Relaxed structures: Sn4S7Te

Biaxial strain was applied to Sn4S7Te in the (0001) plane. Positive strain is tensile. Indices refer to the conventional cell of the ordered crystal (P3m1). The atoms and the rest of the lattice relaxed, so that the only stress is the imposed one.

Sn4S7Te (P3m1), relaxed in PBE+D3(BJ) (VASP):
{"group": "P3m1", "cell": {"a": 3.706, "c": 23.731}, "sites": [["S", "1a", 0, 0, 0.3766], ["S", "1b", "1/3", "2/3", 0.0102], ["S", "1b", "1/3", "2/3", 0.253], ["S", "1b", "1/3", "2/3", 0.4957], ["S", "1b", "1/3", "2/3", 0.7364], ["S", "1c", "2/3", "1/3", 0.1342], ["S", "1c", "2/3", "1/3", 0.6193], ["Sn", "1a", 0, 0, 0.0728], ["Sn", "1a", 0, 0, 0.5574], ["Sn", "1c", "2/3", "1/3", 0.3149], ["Sn", "1c", "2/3", "1/3", 0.7981], ["Te", "1a", 0, 0, 0.8814]]}

Sn4S7Te (P3m1), -1.5% biaxial strain in the (0001) plane, relaxed in r2SCAN+D3(BJ) (VASP):
{"group": "P3m1", "cell": {"a": 3.649, "c": 24.533}, "sites": [["S", "1a", 0, 0, 0.3747], ["S", "1b", "1/3", "2/3", 0.0123], ["S", "1b", "1/3", "2/3", 0.2552], ["S", "1b", "1/3", "2/3", 0.4977], ["S", "1b", "1/3", "2/3", 0.7389], ["S", "1c", "2/3", "1/3", 0.132], ["S", "1c", "2/3", "1/3", 0.6173], ["Sn", "1a", 0, 0, 0.0725], ["Sn", "1a", 0, 0, 0.5575], ["Sn", "1c", "2/3", "1/3", 0.315], ["Sn", "1c", "2/3", "1/3", 0.7986], ["Te", "1a", 0, 0, 0.8785]]}

Sn4S7Te (P3m1), -1.5% biaxial strain in the (0001) plane, relaxed in PBE+D3(BJ) (VASP):
{"group": "P3m1", "cell": {"a": 3.65, "c": 24.006}, "sites": [["S", "1a", 0, 0, 0.3767], ["S", "1b", "1/3", "2/3", 0.0101], ["S", "1b", "1/3", "2/3", 0.253], ["S", "1b", "1/3", "2/3", 0.4956], ["S", "1b", "1/3", "2/3", 0.736], ["S", "1c", "2/3", "1/3", 0.1343], ["S", "1c", "2/3", "1/3", 0.6194], ["Sn", "1a", 0, 0, 0.0727], ["Sn", "1a", 0, 0, 0.5574], ["Sn", "1c", "2/3", "1/3", 0.315], ["Sn", "1c", "2/3", "1/3", 0.7977], ["Te", "1a", 0, 0, 0.8822]]}

Sn4S7Te (P3m1), +1.5% biaxial strain in the (0001) plane, relaxed in r2SCAN+D3(BJ) (VASP):
{"group": "P3m1", "cell": {"a": 3.76, "c": 24.036}, "sites": [["S", "1a", 0, 0, 0.3742], ["S", "1b", "1/3", "2/3", 0.0134], ["S", "1b", "1/3", "2/3", 0.2555], ["S", "1b", "1/3", "2/3", 0.4978], ["S", "1b", "1/3", "2/3", 0.7387], ["S", "1c", "2/3", "1/3", 0.1324], ["S", "1c", "2/3", "1/3", 0.6166], ["Sn", "1a", 0, 0, 0.0733], ["Sn", "1a", 0, 0, 0.5572], ["Sn", "1c", "2/3", "1/3", 0.315], ["Sn", "1c", "2/3", "1/3", 0.7982], ["Te", "1a", 0, 0, 0.8778]]}

Sn4S7Te (P3m1), +1.5% biaxial strain in the (0001) plane, relaxed in PBE+D3(BJ) (VASP):
{"group": "P3m1", "cell": {"a": 3.762, "c": 23.442}, "sites": [["S", "1a", 0, 0, 0.3765], ["S", "1b", "1/3", "2/3", 0.0106], ["S", "1b", "1/3", "2/3", 0.2532], ["S", "1b", "1/3", "2/3", 0.4955], ["S", "1b", "1/3", "2/3", 0.7362], ["S", "1c", "2/3", "1/3", 0.1345], ["S", "1c", "2/3", "1/3", 0.619], ["Sn", "1a", 0, 0, 0.0731], ["Sn", "1a", 0, 0, 0.5572], ["Sn", "1c", "2/3", "1/3", 0.315], ["Sn", "1c", "2/3", "1/3", 0.798], ["Te", "1a", 0, 0, 0.8811]]}

Sn4S7Te (P3m1), +3% biaxial strain in the (0001) plane, relaxed in r2SCAN+D3(BJ) (VASP):
{"group": "P3m1", "cell": {"a": 3.815, "c": 23.729}, "sites": [["S", "1a", 0, 0, 0.3742], ["S", "1b", "1/3", "2/3", 0.0138], ["S", "1b", "1/3", "2/3", 0.2557], ["S", "1b", "1/3", "2/3", 0.4975], ["S", "1b", "1/3", "2/3", 0.7385], ["S", "1c", "2/3", "1/3", 0.1327], ["S", "1c", "2/3", "1/3", 0.6161], ["Sn", "1a", 0, 0, 0.0737], ["Sn", "1a", 0, 0, 0.5568], ["Sn", "1c", "2/3", "1/3", 0.3151], ["Sn", "1c", "2/3", "1/3", 0.7981], ["Te", "1a", 0, 0, 0.8776]]}

Sn4S7Te (P3m1), +3% biaxial strain in the (0001) plane, relaxed in PBE+D3(BJ) (VASP):
{"group": "P3m1", "cell": {"a": 3.817, "c": 23.123}, "sites": [["S", "1a", 0, 0, 0.3767], ["S", "1b", "1/3", "2/3", 0.0112], ["S", "1b", "1/3", "2/3", 0.2534], ["S", "1b", "1/3", "2/3", 0.4952], ["S", "1b", "1/3", "2/3", 0.7356], ["S", "1c", "2/3", "1/3", 0.1351], ["S", "1c", "2/3", "1/3", 0.6186], ["Sn", "1a", 0, 0, 0.0739], ["Sn", "1a", 0, 0, 0.5569], ["Sn", "1c", "2/3", "1/3", 0.3153], ["Sn", "1c", "2/3", "1/3", 0.7975], ["Te", "1a", 0, 0, 0.8808]]}

Sn4S7Te (P3m1), +3% biaxial strain in the (0001) plane, other dimensions held, relaxed in r2SCAN+D3(BJ) (VASP):
{"group": "P3m1", "cell": {"a": 3.815, "c": 24.292}, "sites": [["S", "1a", 0, 0, 0.373], ["S", "1b", "1/3", "2/3", 0.015], ["S", "1b", "1/3", "2/3", 0.2569], ["S", "1b", "1/3", "2/3", 0.4988], ["S", "1b", "1/3", "2/3", 0.7401], ["S", "1c", "2/3", "1/3", 0.1313], ["S", "1c", "2/3", "1/3", 0.6149], ["Sn", "1a", 0, 0, 0.0735], ["Sn", "1a", 0, 0, 0.5568], ["Sn", "1c", "2/3", "1/3", 0.3151], ["Sn", "1c", "2/3", "1/3", 0.7984], ["Te", "1a", 0, 0, 0.8763]]}

Sn4S7Te (P3m1), +3% biaxial strain in the (0001) plane, other dimensions held, relaxed in PBE+D3(BJ) (VASP):
{"group": "P3m1", "cell": {"a": 3.817, "c": 23.73}, "sites": [["S", "1a", 0, 0, 0.3752], ["S", "1b", "1/3", "2/3", 0.0122], ["S", "1b", "1/3", "2/3", 0.2546], ["S", "1b", "1/3", "2/3", 0.4969], ["S", "1b", "1/3", "2/3", 0.7376], ["S", "1c", "2/3", "1/3", 0.1331], ["S", "1c", "2/3", "1/3", 0.6174], ["Sn", "1a", 0, 0, 0.0732], ["Sn", "1a", 0, 0, 0.5571], ["Sn", "1c", "2/3", "1/3", 0.3151], ["Sn", "1c", "2/3", "1/3", 0.7981], ["Te", "1a", 0, 0, 0.8795]]}
